Relaxed structures: AuCu3Sn4

In AuCu3Sn4, every Sn atom was replaced by Ge, In or Sb. Each began in the structure of AuCu3Sn4, and the atoms and the lattice relaxed within its symmetry.

AuCu3Ge4 (P2/m), held on the lattice of AuCu3Sn4, relaxed in PBEsol (GPAW):
{"group": "P2/m", "cell": {"a": 5.136, "b": 4.196, "c": 7.2, "beta": 90.24}, "sites": [["Au", "1f", 0, 0.5, 0.5], ["Cu", "1a", 0, 0, 0], ["Cu", "1d", 0.5, 0, 0], ["Cu", "1h", 0.5, 0.5, 0.5], ["Ge", "2m", 0.2719, 0, 0.3307], ["Ge", "2n", 0.2409, 0.5, 0.8565]]}
